Relaxed structures: ScGaAl2N4

In ScGaAl2N4, every Al atom was replaced by B or Y. Each began in the structure of ScGaAl2N4, and the atoms and the lattice relaxed within its symmetry.

ScGaAl2N4 (Cmmm), relaxed in LDA (CP2K):
{"group": "Cmmm", "cell": {"a": 5.9, "b": 8.343, "c": 2.979}, "sites": [["Al", "4f", 0.25, 0.25, 0.5], ["Ga", "2a", 0, 0, 0], ["N", "4h", 0.2434, 0, 0.5], ["N", "4i", 0, 0.2451, 0], ["Sc", "2b", 0, 0.5, 0]]}

ScGaB2N4 (Cmmm), unstable to distortion according to a learned potential, relaxed in PBEsol (our DFT code):
{"group": "Cmmm", "cell": {"a": 5.751, "b": 7.986, "c": 2.901}, "sites": [["B", "4f", 0.25, 0.25, 0.5], ["Ga", "2a", 0, 0, 0], ["N", "4h", 0.2406, 0, 0.5], ["N", "4i", 0, 0.2415, 0], ["Sc", "2b", 0, 0.5, 0]]}

ScGaB2N4 (Cmmm), unstable to distortion according to a learned potential, relaxed in LDA (CP2K):
{"group": "Cmmm", "cell": {"a": 5.719, "b": 7.941, "c": 2.886}, "sites": [["B", "4f", 0.25, 0.25, 0.5], ["Ga", "2a", 0, 0, 0], ["N", "4h", 0.2411, 0, 0.5], ["N", "4i", 0, 0.2418, 0], ["Sc", "2b", 0, 0.5, 0]]}

ScGaY2N4 (Cmmm), unstable to distortion according to a learned potential, relaxed in r2SCAN (our DFT code):
{"group": "Cmmm", "cell": {"a": 6.535, "b": 9.635, "c": 3.279}, "sites": [["Ga", "2a", 0, 0, 0], ["N", "4h", 0.228, 0, 0.5], ["N", "4i", 0, 0.2747, 0], ["Sc", "2b", 0, 0.5, 0], ["Y", "4f", 0.25, 0.25, 0.5]]}

ScGaY2N4 (Cmmm), unstable to distortion according to a learned potential, relaxed in LDA (CP2K):
{"group": "Cmmm", "cell": {"a": 6.435, "b": 9.481, "c": 3.241}, "sites": [["Ga", "2a", 0, 0, 0], ["N", "4h", 0.2314, 0, 0.5], ["N", "4i", 0, 0.2735, 0], ["Sc", "2b", 0, 0.5, 0], ["Y", "4f", 0.25, 0.25, 0.5]]}
